Relaxed structures: CdS

Films of CdS with (110) faces were cut to different thicknesses. Each has the bulk's composition, and bare surfaces. The in-plane lattice was held at the bulk's, and all atoms relaxed.

The (110) surface of CdS (F-43m), 6.2 Å film, relaxed in PBEsol (GPAW):
6
Lattice="4.1133 0 0 0 5.817 0 0 0 17.1237" pbc="T T F"
S 0 4.339 6.365
Cd 2.057 3.129 6.89
S 2.057 1.279 8.562
Cd 0 5.599 8.562
Cd 2.057 3.129 10.234
S 0 4.339 10.758

The (110) surface of CdS (F-43m), 8.2 Å film, relaxed in PBEsol (GPAW):
8
Lattice="4.1133 0 0 0 5.817 0 0 0 19.1855" pbc="T T F"
S 0 4.318 6.327
Cd 2.057 3.182 7.02
Cd 0 5.706 8.393
S 2.057 1.336 8.659
S 0 4.245 10.526
Cd 2.057 2.798 10.792
Cd 0 0.274 12.166
S 2.057 1.409 12.858

The (110) surface of CdS (F-43m), 10.3 Å film, relaxed in PBEsol (GPAW):
10
Lattice="4.1133 0 0 0 5.817 0 0 0 21.2473" pbc="T T F"
S 0 4.376 6.354
Cd 2.057 3.21 6.966
Cd 0 5.693 8.483
S 2.057 1.341 8.581
Cd 2.057 2.819 10.624
S 0 4.297 10.624
S 2.057 1.341 12.666
Cd 0 5.693 12.764
Cd 2.057 3.21 14.282
S 0 4.376 14.893

The (110) surface of CdS (F-43m), 12.4 Å film, relaxed in PBEsol (GPAW):
12
Lattice="4.1133 0 0 0 5.817 0 0 0 23.3091" pbc="T T F"
S 0 4.373 6.342
Cd 2.057 3.224 6.997
Cd 0 5.73 8.439
S 2.057 1.365 8.625
S 0 4.293 10.562
Cd 2.057 2.83 10.703
Cd 0 5.738 12.606
S 2.057 1.384 12.747
S 0 4.273 14.685
Cd 2.057 2.821 14.87
Cd 0 0.315 16.312
S 2.057 1.465 16.967
